Ta3HfTi4Si8 (Pmm2)

This crystal was built from Ta3Ti5Si8 (Pmm2; itself made from TiSi by substitution) by replacing 20% of the Ti by Hf in an ordered pattern.

How was it computed?
PBE: plane-wave DFT, gave the structure
PET-OMat-S: machine-learned potential, relaxed for itself
r2SCAN: meta-GGA DFT, at the PBE geometry

Computing times, on virtual CPUs of a shared Intel Xeon (Granite Rapids) server
Method | k-points | One run
PBE | 8×4×3 | 3.2 min on 1 CPU
r2SCAN | 8×4×3 | 3.9 min on 2 CPUs
PET-OMat-S | n/a | under 1 s on 1 CPU
One run is the wall time to compute the 16-atom cell from scratch, at fixed geometry with those k-points, plus any analysis of its bands, orbitals and charges, which differs between methods.

A machine-learned potential finds that this structure, once disturbed, distorts and gains at least 137 meV per atom. The density of states is a broadened average over interpolated bands, and can be 20% or more from the value at the Fermi level itself.

Where are the atoms?
Orthorhombic, Pmm2 (No. 25), with a = 3.560 Å, b = 7.569 Å, c = 9.311 Å
Si 2g (0, 0.250, 0.312), 2h (1/2, 0.243, 0.046), 2g (0, 0.249, 0.762), 2h (1/2, 0.249, 0.537)
Hf 1b (0, 1/2, 0.005)
Ti 1b (0, 1/2, 0.518), 1d (1/2, 1/2, 0.754), 1c (1/2, 0, 0.763), 1a (0, 0, 0.521)
Ta 1d (1/2, 1/2, 0.266), 1c (1/2, 0, 0.263), 1a (0, 0, 0.003)

What does the calculation predict?
Formation energy (eV/atom): PBE gives −0.399, PET-OMat-S gives −0.412
Volume per atom (Å³): PBE gives 15.68, PET-OMat-S gives 15.75
Density of states within 0.4 eV of E_F (states/eV per atom): PBE gives 0.60, r2SCAN gives 0.55

It has no band gap in PBE, and the states at the Fermi level are mainly Ti d and Ta d.

What is known of its stability?
At 0 K, PET-OMat-S finds it unstable against strain.